Relaxed structures: LuCo2Ge2

In LuCo2Ge2, one Ge atom in 10 was replaced by Ga or In. All runs used one cell of 25 atoms, in which the atoms and the lattice relaxed.

LuCo2Ge2 (I4/mmm), relaxed in optPBE-vdW (VASP):
{"group": "I4/mmm", "cell": {"a": 3.927, "c": 10.075}, "sites": [["Co", "4d", 0, 0.5, 0.25], ["Ge", "4e", 0, 0, 0.3742], ["Lu", "2a", 0, 0, 0]]}

Ga substituting for Ge in LuCo2Ge2 (I4/mmm), 1 in 10, relaxed in r2SCAN (our DFT code):
{"group": "I4", "cell": {"a": 8.689, "c": 9.968}, "sites": [["Co", "4b", 0, 0.5, 0.0499], ["Co", "8c", 0.0992, 0.8005, 0.0494], ["Co", "8c", 0.1009, 0.7982, 0.5516], ["Ga", "2a", 0, 0, 0.4256], ["Ge", "2a", 0, 0, 0.1749], ["Ge", "8c", 0.1004, 0.3002, 0.6732], ["Ge", "8c", 0.1006, 0.3002, 0.926], ["Lu", "2a", 0, 0, 0.7984], ["Lu", "8c", 0.1, 0.3, 0.3001]]}

Ga substituting for Ge in LuCo2Ge2 (I4/mmm), 1 in 10, relaxed in PBEsol (our DFT code):
{"group": "I4", "cell": {"a": 8.643, "c": 9.934}, "sites": [["Co", "4b", 0, 0.5, 0.0499], ["Co", "8c", 0.0992, 0.8003, 0.0493], ["Co", "8c", 0.1006, 0.7986, 0.5518], ["Ga", "2a", 0, 0, 0.4244], ["Ge", "2a", 0, 0, 0.1752], ["Ge", "8c", 0.1005, 0.3004, 0.6739], ["Ge", "8c", 0.1009, 0.3004, 0.9256], ["Lu", "2a", 0, 0, 0.799], ["Lu", "8c", 0.1001, 0.3002, 0.2999]]}

Ga substituting for Ge in LuCo2Ge2 (I4/mmm), 1 in 10, relaxed in optPBE-vdW (VASP):
{"group": "I4", "cell": {"a": 8.791, "c": 10.071}, "sites": [["Co", "4b", 0, 0.5, 0.0498], ["Co", "8c", 0.0991, 0.8005, 0.0493], ["Co", "8c", 0.1008, 0.7983, 0.5518], ["Ga", "2a", 0, 0, 0.4255], ["Ge", "2a", 0, 0, 0.1753], ["Ge", "8c", 0.1005, 0.3004, 0.6735], ["Ge", "8c", 0.1008, 0.3003, 0.9257], ["Lu", "2a", 0, 0, 0.7986], ["Lu", "8c", 0.1001, 0.3001, 0.3]]}

Ga substituting for Ge in LuCo2Ge2 (I4/mmm), 1 in 10, relaxed in r2SCAN+SOC (our DFT code):
{"group": "I4", "cell": {"a": 8.683, "c": 9.969}, "sites": [["Co", "4b", 0, 0.5, 0.0499], ["Co", "8c", 0.0992, 0.8005, 0.0494], ["Co", "8c", 0.1009, 0.7982, 0.5516], ["Ga", "2a", 0, 0, 0.4255], ["Ge", "2a", 0, 0, 0.1751], ["Ge", "8c", 0.1004, 0.3002, 0.6733], ["Ge", "8c", 0.1006, 0.3002, 0.9259], ["Lu", "2a", 0, 0, 0.7983], ["Lu", "8c", 0.1, 0.3, 0.3001]]}

Ga substituting for Ge in LuCo2Ge2 (I4/mmm), 1 in 10, relaxed in HSE06 (our DFT code):
{"group": "I4", "cell": {"a": 8.742, "c": 9.856}, "sites": [["Co", "4b", 0, 0.5, 0.0499], ["Co", "8c", 0.0993, 0.8005, 0.0495], ["Co", "8c", 0.1014, 0.7973, 0.5517], ["Ga", "2a", 0, 0, 0.429], ["Ge", "2a", 0, 0, 0.1725], ["Ge", "8c", 0.1003, 0.3, 0.6708], ["Ge", "8c", 0.1003, 0.3, 0.928], ["Lu", "2a", 0, 0, 0.7977], ["Lu", "8c", 0.0998, 0.3001, 0.3002]]}

In substituting for Ge in LuCo2Ge2 (I4/mmm), 1 in 10, relaxed in r2SCAN (our DFT code):
{"group": "I4", "cell": {"a": 8.74, "c": 10.073}, "sites": [["Co", "4b", 0, 0.5, 0.0506], ["Co", "8c", 0.0996, 0.7993, 0.0456], ["Co", "8c", 0.1037, 0.7913, 0.5611], ["Ge", "2a", 0, 0, 0.1641], ["Ge", "8c", 0.102, 0.3023, 0.9262], ["Ge", "8c", 0.1028, 0.3031, 0.6745], ["In", "2a", 0, 0, 0.4223], ["Lu", "2a", 0, 0, 0.7983], ["Lu", "8c", 0.1022, 0.3057, 0.2961]]}

In substituting for Ge in LuCo2Ge2 (I4/mmm), 1 in 10, relaxed in PBEsol (our DFT code):
{"group": "I4", "cell": {"a": 8.693, "c": 10.037}, "sites": [["Co", "4b", 0, 0.5, 0.0505], ["Co", "8c", 0.0995, 0.799, 0.045], ["Co", "8c", 0.1032, 0.7919, 0.5617], ["Ge", "2a", 0, 0, 0.1641], ["Ge", "8c", 0.1026, 0.3027, 0.9257], ["Ge", "8c", 0.1031, 0.3036, 0.6752], ["In", "2a", 0, 0, 0.4211], ["Lu", "2a", 0, 0, 0.7989], ["Lu", "8c", 0.1023, 0.3057, 0.2962]]}

In substituting for Ge in LuCo2Ge2 (I4/mmm), 1 in 10, relaxed in optPBE-vdW (VASP):
{"group": "I4", "cell": {"a": 8.843, "c": 10.177}, "sites": [["Co", "4b", 0, 0.5, 0.0503], ["Co", "8c", 0.0993, 0.7992, 0.0447], ["Co", "8c", 0.1035, 0.7912, 0.5623], ["Ge", "2a", 0, 0, 0.164], ["Ge", "8c", 0.1026, 0.3028, 0.9258], ["Ge", "8c", 0.1034, 0.3038, 0.6748], ["In", "2a", 0, 0, 0.4224], ["Lu", "2a", 0, 0, 0.7984], ["Lu", "8c", 0.1024, 0.306, 0.2961]]}

In substituting for Ge in LuCo2Ge2 (I4/mmm), 1 in 10, relaxed in r2SCAN+SOC (our DFT code):
{"group": "I4", "cell": {"a": 8.735, "c": 10.074}, "sites": [["Co", "4b", 0, 0.5, 0.0506], ["Co", "8c", 0.0996, 0.7993, 0.0455], ["Co", "8c", 0.1037, 0.7913, 0.5612], ["Ge", "2a", 0, 0, 0.1642], ["Ge", "8c", 0.102, 0.3024, 0.9261], ["Ge", "8c", 0.1028, 0.3031, 0.6746], ["In", "2a", 0, 0, 0.4221], ["Lu", "2a", 0, 0, 0.7984], ["Lu", "8c", 0.1022, 0.3057, 0.2961]]}

In substituting for Ge in LuCo2Ge2 (I4/mmm), 1 in 10, relaxed in HSE06 (our DFT code):
{"group": "I4", "cell": {"a": 8.794, "c": 9.957}, "sites": [["Co", "4b", 0, 0.5, 0.0507], ["Co", "8c", 0.0997, 0.7996, 0.0462], ["Co", "8c", 0.1039, 0.7912, 0.5605], ["Ge", "2a", 0, 0, 0.162], ["Ge", "8c", 0.1015, 0.3019, 0.9284], ["Ge", "8c", 0.1024, 0.3026, 0.6719], ["In", "2a", 0, 0, 0.4239], ["Lu", "2a", 0, 0, 0.7981], ["Lu", "8c", 0.1016, 0.3057, 0.2967]]}
